Relaxed structures: Ba2FeMoO6

In Ba2FeMoO6 at 4.5 GPa, every Fe atom was replaced by Co or Ni. Each began in the structure of Ba2FeMoO6, and the atoms and the lattice relaxed at 4.5 GPa within its symmetry.

Ba2CoMoO6 (Fm-3m), at 4.5 GPa, spin-polarized, relaxed in PBE (VASP):
{"group": "Fm-3m", "cell": {"a": 8.026}, "sites": [["Ba", "8c", 0.25, 0.25, 0.25], ["Co", "4b", 0, 0, 0.5], ["Mo", "4a", 0, 0, 0], ["O", "24e", 0, 0, 0.2416]]}

Ba2NiMoO6 (Fm-3m), at 4.5 GPa, spin-polarized, relaxed in PBE (VASP):
{"group": "Fm-3m", "cell": {"a": 8.018}, "sites": [["Ba", "8c", 0.25, 0.25, 0.25], ["Mo", "4a", 0, 0, 0], ["Ni", "4b", 0, 0, 0.5], ["O", "24e", 0, 0, 0.2411]]}
